Relaxed structures: Ga5As3Sb2

Films of Ga5As3Sb2 with (100) faces were cut to different thicknesses. Each has the bulk's composition, and bare surfaces. Indices refer to the conventional cell of the ordered crystal (I-4m2). On the cubic axes of the simpler crystal in which As and Sb aren't told apart, (100) is of the type {110}. The in-plane lattice was held at the bulk's, and all atoms relaxed.

Ga5As3Sb2 (I-4m2), relaxed in HSE06:
{"group": "I-4m2", "cell": {"a": 4.153, "c": 29.291}, "sites": [["As", "2c", 0, 0.5, 0.25], ["As", "4f", 0, 0.5, 0.0471], ["Ga", "2a", 0, 0, 0], ["Ga", "4e", 0, 0, 0.2027], ["Ga", "4e", 0, 0, 0.4057], ["Sb", "4f", 0, 0.5, 0.6485]]}

Ga5As3Sb2 (I-4m2), relaxed in HISS:
{"group": "I-4m2", "cell": {"a": 4.117, "c": 29.147}, "sites": [["As", "2c", 0, 0.5, 0.25], ["As", "4f", 0, 0.5, 0.0471], ["Ga", "2a", 0, 0, 0], ["Ga", "4e", 0, 0, 0.2027], ["Ga", "4e", 0, 0, 0.4057], ["Sb", "4f", 0, 0.5, 0.6485]]}

The (100) surface of Ga5As3Sb2 (I-4m2), 4.1 Å film, relaxed in HSE06:
20
Lattice="29.2947 0 0 0 4.1532 0 0 0 15.0695" pbc="T T F"
Sb 19.358 0 5.916
Sb 25.086 0 6
As 13.316 0 6.345
As 7.536 0 6.371
As 1.721 0 6.589
Ga 20.407 2.077 7.09
Ga 26.185 2.077 7.124
Ga 14.362 2.077 7.173
Ga 8.504 2.077 7.316
Ga 17.321 0 7.545
Ga 2.674 2.077 7.524
Ga 23.152 0 7.754
Ga 11.537 0 7.946
Ga 29.009 0 7.897
Ga 5.76 0 7.979
As 16.369 2.077 8.48
As 22.183 2.077 8.699
As 27.963 2.077 8.724
Sb 10.439 2.077 9.07
Sb 4.711 2.077 9.154

The (100) surface of Ga5As3Sb2 (I-4m2), 4.1 Å film, relaxed in PBEsol:
20
Lattice="29.1282 0 0 0 4.1389 0 0 0 15.0695" pbc="T T F"
Sb 19.263 0 5.931
Sb 24.938 0 6.01
As 7.498 0 6.34
As 13.249 0 6.343
As 1.72 0 6.571
Ga 20.29 2.069 7.122
Ga 26.023 2.069 7.143
Ga 14.278 2.069 7.192
Ga 8.442 2.069 7.31
Ga 17.223 0 7.549
Ga 2.659 2.069 7.52
Ga 23.006 0 7.759
Ga 5.725 0 7.947
Ga 11.459 0 7.926
Ga 28.842 0 7.878
As 16.284 2.069 8.499
As 22.062 2.069 8.729
As 27.813 2.069 8.726
Sb 4.699 2.069 9.138
Sb 10.373 2.069 9.059

The (100) surface of Ga5As3Sb2 (I-4m2), 4.1 Å film, relaxed in r2SCAN:
20
Lattice="29.2215 0 0 0 4.1458 0 0 0 15.0695" pbc="T T F"
Sb 19.324 0 5.927
Sb 25.014 0 6.006
As 7.52 0 6.362
As 13.278 0 6.359
As 1.72 0 6.605
Ga 20.363 2.073 7.103
Ga 26.111 2.073 7.123
Ga 14.322 2.073 7.175
Ga 8.481 2.073 7.304
Ga 17.28 0 7.539
Ga 2.67 2.073 7.53
Ga 23.092 0 7.766
Ga 11.5 0 7.947
Ga 28.932 0 7.894
Ga 5.752 0 7.966
As 16.331 2.073 8.464
As 22.131 2.073 8.708
As 27.889 2.073 8.71
Sb 4.713 2.073 9.143
Sb 10.403 2.073 9.064

The (100) surface of Ga5As3Sb2 (I-4m2), 4.1 Å film, relaxed in HISS:
20
Lattice="29.1295 0 0 0 4.1166 0 0 0 15.0695" pbc="T T F"
Sb 19.258 0 5.931
Sb 24.935 0 6.009
As 7.497 0 6.383
As 13.228 0 6.367
As 1.71 0 6.629
Ga 20.304 2.058 7.09
Ga 26.033 2.058 7.114
Ga 14.275 2.058 7.165
Ga 8.462 2.058 7.309
Ga 17.228 0 7.533
Ga 2.663 2.058 7.536
Ga 23.027 0 7.76
Ga 28.84 0 7.905
Ga 5.74 0 7.979
Ga 11.468 0 7.955
As 16.275 2.058 8.441
As 22.062 2.058 8.686
As 27.793 2.058 8.702
Sb 4.693 2.058 9.138
Sb 10.37 2.058 9.061

The (100) surface of Ga5As3Sb2 (I-4m2), 6.2 Å film, relaxed in HSE06:
30
Lattice="29.2947 0 0 0 4.1532 0 0 0 17.139" pbc="T T F"
Sb 19.027 0 6.15
Sb 24.855 0 6.148
As 1.266 0 6.327
As 7.29 0 6.325
As 13.336 0 6.331
Ga 2.488 2.077 6.866
Ga 8.516 2.077 6.863
Ga 14.534 2.077 6.92
Ga 20.387 2.077 6.909
Ga 26.216 2.077 6.903
Ga 0.148 0 8.569
Ga 6.179 0 8.569
Ga 12.205 0 8.569
Ga 17.798 0 8.569
Ga 23.633 0 8.569
Sb 4.531 2.077 8.569
Sb 10.555 2.077 8.569
As 16.362 2.077 8.569
As 22.193 2.077 8.569
As 28.016 2.077 8.569
Ga 14.534 2.077 10.219
Ga 20.387 2.077 10.23
Ga 26.216 2.077 10.236
Ga 2.488 2.077 10.272
Ga 8.516 2.077 10.275
As 1.266 0 10.812
As 7.29 0 10.814
As 13.336 0 10.808
Sb 19.027 0 10.989
Sb 24.855 0 10.991

The (100) surface of Ga5As3Sb2 (I-4m2), 6.2 Å film, relaxed in PBEsol:
30
Lattice="29.1282 0 0 0 4.1389 0 0 0 17.139" pbc="T T F"
Sb 18.911 0 6.15
Sb 24.699 0 6.148
As 1.242 0 6.327
As 7.242 0 6.326
As 13.259 0 6.329
Ga 2.459 2.069 6.889
Ga 8.463 2.069 6.885
Ga 14.453 2.069 6.935
Ga 20.265 2.069 6.927
Ga 26.052 2.069 6.922
Ga 0.16 0 8.569
Ga 6.166 0 8.569
Ga 12.168 0 8.569
Ga 17.722 0 8.569
Ga 23.517 0 8.569
Sb 4.514 2.069 8.569
Sb 10.513 2.069 8.569
As 16.286 2.069 8.569
As 22.076 2.069 8.569
As 27.86 2.069 8.569
Ga 14.453 2.069 10.204
Ga 20.265 2.069 10.212
Ga 26.052 2.069 10.217
Ga 2.459 2.069 10.25
Ga 8.463 2.069 10.254
As 1.242 0 10.812
As 7.242 0 10.813
As 13.259 0 10.81
Sb 18.911 0 10.989
Sb 24.699 0 10.991

The (100) surface of Ga5As3Sb2 (I-4m2), 6.2 Å film, relaxed in r2SCAN:
30
Lattice="29.2215 0 0 0 4.1458 0 0 0 17.139" pbc="T T F"
Sb 18.984 0 6.149
Sb 24.79 0 6.147
As 1.252 0 6.333
As 7.274 0 6.331
As 13.315 0 6.336
Ga 2.469 2.073 6.868
Ga 8.494 2.073 6.866
Ga 14.508 2.073 6.92
Ga 20.339 2.073 6.91
Ga 26.145 2.073 6.904
Ga 0.138 0 8.569
Ga 6.163 0 8.569
Ga 12.187 0 8.569
Ga 17.76 0 8.569
Ga 23.572 0 8.569
Sb 4.513 2.073 8.569
Sb 10.535 2.073 8.569
As 16.327 2.073 8.569
As 22.135 2.073 8.569
As 27.935 2.073 8.569
Ga 14.508 2.073 10.219
Ga 20.339 2.073 10.229
Ga 26.145 2.073 10.234
Ga 2.469 2.073 10.27
Ga 8.494 2.073 10.273
As 1.252 0 10.806
As 7.274 0 10.808
As 13.315 0 10.803
Sb 18.984 0 10.99
Sb 24.79 0 10.992

The (100) surface of Ga5As3Sb2 (I-4m2), 6.2 Å film, relaxed in HISS:
30
Lattice="29.1295 0 0 0 4.1166 0 0 0 17.139" pbc="T T F"
Sb 18.922 0 6.172
Sb 24.717 0 6.17
As 7.255 0 6.348
As 1.263 0 6.351
As 13.268 0 6.355
Ga 2.48 2.058 6.87
Ga 8.474 2.058 6.868
Ga 14.459 2.058 6.925
Ga 20.277 2.058 6.915
Ga 26.073 2.058 6.91
Ga 0.135 0 8.569
Ga 6.133 0 8.569
Ga 12.126 0 8.569
Ga 17.684 0 8.569
Ga 23.486 0 8.569
Sb 4.498 2.058 8.569
Sb 10.489 2.058 8.569
As 16.263 2.058 8.569
As 22.06 2.058 8.569
As 27.85 2.058 8.569
Ga 14.459 2.058 10.214
Ga 20.277 2.058 10.224
Ga 26.073 2.058 10.229
Ga 2.48 2.058 10.269
Ga 8.474 2.058 10.271
As 1.263 0 10.788
As 7.255 0 10.791
As 13.268 0 10.784
Sb 18.922 0 10.967
Sb 24.717 0 10.969

The (100) surface of Ga5As3Sb2 (I-4m2), 8.3 Å film, relaxed in HSE06:
40
Lattice="29.2947 0 0 0 4.1532 0 0 0 19.2085" pbc="T T F"
As 7.19 0 5.931
As 13.522 0 6.061
Sb 19.238 0 6.323
As 1.01 0 6.404
Sb 24.833 0 6.516
Ga 8.384 2.077 6.532
Ga 2.248 2.077 6.901
Ga 14.595 2.077 6.864
Ga 20.444 2.077 7.329
Ga 26.134 2.077 7.391
Ga 6.024 0 8.114
Ga 12.066 0 8.058
Sb 10.454 2.077 8.144
Sb 4.428 2.077 8.357
Ga 17.713 0 8.52
As 16.306 2.077 8.597
Ga 0.051 0 8.685
Ga 23.545 0 8.862
As 27.97 2.077 8.975
As 22.144 2.077 9.065
As 7.497 0 10.144
As 13.323 0 10.233
Ga 8.898 2.077 10.346
Ga 14.698 2.077 10.523
As 1.658 0 10.611
Ga 3.065 2.077 10.689
Sb 19.075 0 10.851
Sb 25.102 0 11.065
Ga 20.672 2.077 11.095
Ga 26.713 2.077 11.151
Ga 11.486 0 11.818
Ga 5.796 0 11.88
Ga 16.896 0 12.308
Ga 29.243 0 12.344
Ga 23.031 0 12.676
Sb 10.186 2.077 12.692
As 15.658 2.077 12.805
Sb 4.59 2.077 12.885
As 28.169 2.077 13.147
As 21.837 2.077 13.277

The (100) surface of Ga5As3Sb2 (I-4m2), 8.3 Å film, relaxed in PBEsol:
40
Lattice="29.1282 0 0 0 4.1389 0 0 0 19.2085" pbc="T T F"
As 7.132 0 5.926
As 13.455 0 6.047
Sb 19.141 0 6.337
As 0.974 0 6.426
Sb 24.684 0 6.543
Ga 8.319 2.069 6.542
Ga 2.208 2.069 6.932
Ga 14.514 2.069 6.872
Ga 20.33 2.069 7.363
Ga 25.974 2.069 7.433
Ga 12.011 0 8.04
Ga 5.995 0 8.111
Sb 10.404 2.069 8.123
Sb 4.403 2.069 8.354
Ga 17.627 0 8.529
As 16.227 2.069 8.592
Ga 0.052 0 8.712
Ga 23.424 0 8.893
As 27.814 2.069 9.003
As 22.03 2.069 9.089
As 7.466 0 10.12
As 13.25 0 10.205
Ga 8.86 2.069 10.316
Ga 14.617 2.069 10.496
As 1.663 0 10.616
Ga 3.063 2.069 10.679
Sb 18.967 0 10.855
Sb 24.968 0 11.086
Ga 20.559 2.069 11.098
Ga 26.575 2.069 11.168
Ga 5.765 0 11.845
Ga 11.41 0 11.775
Ga 16.772 0 12.276
Ga 29.078 0 12.337
Ga 22.883 0 12.666
Sb 10.12 2.069 12.665
As 15.538 2.069 12.782
Sb 4.577 2.069 12.871
As 28.019 2.069 13.161
As 21.696 2.069 13.283

The (100) surface of Ga5As3Sb2 (I-4m2), 8.3 Å film, relaxed in r2SCAN:
40
Lattice="29.2215 0 0 0 4.1458 0 0 0 19.2085" pbc="T T F"
As 7.163 0 5.935
As 13.5 0 6.062
Sb 19.199 0 6.337
As 0.989 0 6.422
Sb 24.77 0 6.536
Ga 8.354 2.073 6.521
Ga 2.225 2.073 6.901
Ga 14.569 2.073 6.858
Ga 20.403 2.073 7.337
Ga 26.07 2.073 7.402
Ga 6.008 0 8.115
Ga 12.043 0 8.051
Sb 10.432 2.073 8.118
Sb 4.411 2.073 8.343
Ga 17.672 0 8.531
As 16.268 2.073 8.591
Ga 0.047 0 8.703
Ga 23.491 0 8.887
As 27.898 2.073 8.985
As 22.092 2.073 9.073
As 7.481 0 10.136
As 13.287 0 10.224
Ga 8.88 2.073 10.322
Ga 14.658 2.073 10.505
As 1.657 0 10.618
Ga 3.061 2.073 10.677
Sb 19.022 0 10.866
Sb 25.043 0 11.09
Ga 20.618 2.073 11.093
Ga 26.653 2.073 11.158
Ga 11.46 0 11.806
Ga 5.793 0 11.872
Ga 16.836 0 12.307
Ga 29.18 0 12.351
Ga 22.965 0 12.687
Sb 10.159 2.073 12.672
As 15.6 2.073 12.787
Sb 4.588 2.073 12.872
As 28.111 2.073 13.146
As 21.774 2.073 13.273

The (100) surface of Ga5As3Sb2 (I-4m2), 8.3 Å film, relaxed in HISS:
40
Lattice="29.1295 0 0 0 4.1166 0 0 0 19.2085" pbc="T T F"
As 7.155 0 5.968
As 13.447 0 6.098
As 1.013 0 6.43
Sb 19.124 0 6.35
Sb 24.693 0 6.539
Ga 8.345 2.058 6.546
Ga 2.245 2.058 6.905
Ga 14.521 2.058 6.876
Ga 20.335 2.058 7.33
Ga 25.994 2.058 7.391
Ga 5.987 0 8.129
Ga 11.994 0 8.076
Sb 10.391 2.058 8.154
Sb 4.398 2.058 8.362
Ga 17.605 0 8.532
As 16.207 2.058 8.604
Ga 0.046 0 8.69
Ga 23.407 0 8.868
As 27.807 2.058 8.972
As 22.013 2.058 9.06
As 7.449 0 10.148
As 13.243 0 10.237
Ga 8.842 2.058 10.341
Ga 14.611 2.058 10.518
As 1.643 0 10.605
Ga 3.041 2.058 10.677
Sb 18.963 0 10.846
Sb 24.956 0 11.054
Ga 20.552 2.058 11.079
Ga 26.559 2.058 11.133
Ga 11.429 0 11.818
Ga 5.771 0 11.879
Ga 16.809 0 12.303
Ga 29.086 0 12.333
Ga 22.91 0 12.663
Sb 10.128 2.058 12.669
As 15.577 2.058 12.778
Sb 4.559 2.058 12.858
As 28.012 2.058 13.11
As 21.72 2.058 13.24
